Relaxed structures: Ca2SF2

Superlattices of Ca2SF2 and Sr2SF2 were built with (001) interfaces. Each has n planes of Ca and then n of Sr, and n was varied. Indices refer to the conventional cell of the ordered crystal (I4/mmm). Each stands free: its atoms and lattice relaxed, so the two kinds of layer share one in-plane lattice. The two pure crystals are given unstrained, in the same structure.

Ca2SF2 (I4/mmm), relaxed in r2SCAN:
{"group": "I4/mmm", "cell": {"a": 3.698, "c": 12.032}, "sites": [["Ca", "4e", 0, 0, 0.3627], ["F", "4d", 0, 0.5, 0.25], ["S", "2a", 0, 0, 0]]}

Ca2SF2 (I4/mmm), relaxed in r2SCAN+D4:
{"group": "I4/mmm", "cell": {"a": 3.688, "c": 11.998}, "sites": [["Ca", "4e", 0, 0, 0.363], ["F", "4d", 0, 0.5, 0.25], ["S", "2a", 0, 0, 0]]}

SrCaSF2 (I4mm), 1 + 1 superlattice, unstable to distortion according to a learned potential, relaxed in PBEsol:
{"group": "I4mm", "cell": {"a": 3.766, "c": 12.369}, "sites": [["Ca", "2a", 0, 0, 0.64], ["F", "4b", 0, 0.5, 0.244], ["S", "2a", 0, 0, 0.0039], ["Sr", "2a", 0, 0, 0.3682]]}

SrCaSF2 (I4mm), 1 + 1 superlattice, unstable to distortion according to a learned potential, relaxed in r2SCAN+D4:
{"group": "I4mm", "cell": {"a": 3.786, "c": 12.421}, "sites": [["Ca", "2a", 0, 0, 0.6401], ["F", "4b", 0, 0.5, 0.2439], ["S", "2a", 0, 0, 0.0042], ["Sr", "2a", 0, 0, 0.3681]]}

SrCaSF2 (P4/mmm), 2 + 2 superlattice, unstable to distortion according to a learned potential, relaxed in PBEsol:
{"group": "P4/mmm", "cell": {"a": 3.765, "c": 12.367}, "sites": [["Ca", "2h", 0.5, 0.5, 0.1329], ["F", "4i", 0, 0.5, 0.24], ["S", "1a", 0, 0, 0], ["S", "1d", 0.5, 0.5, 0.5], ["Sr", "2g", 0, 0, 0.3614]]}

SrCaSF2 (P4/mmm), 2 + 2 superlattice, unstable to distortion according to a learned potential, relaxed in r2SCAN+D4:
{"group": "P4/mmm", "cell": {"a": 3.785, "c": 12.42}, "sites": [["Ca", "2h", 0.5, 0.5, 0.1329], ["F", "4i", 0, 0.5, 0.2397], ["S", "1a", 0, 0, 0], ["S", "1d", 0.5, 0.5, 0.5], ["Sr", "2g", 0, 0, 0.3611]]}

Sr2SF2 (I4/mmm), relaxed in PBEsol:
{"group": "I4/mmm", "cell": {"a": 3.859, "c": 12.732}, "sites": [["F", "4d", 0, 0.5, 0.25], ["S", "2a", 0, 0, 0], ["Sr", "4e", 0, 0, 0.3654]]}

Sr2SF2 (I4/mmm), relaxed in r2SCAN+D4:
{"group": "I4/mmm", "cell": {"a": 3.885, "c": 12.792}, "sites": [["F", "4d", 0, 0.5, 0.25], ["S", "2a", 0, 0, 0], ["Sr", "4e", 0, 0, 0.3653]]}
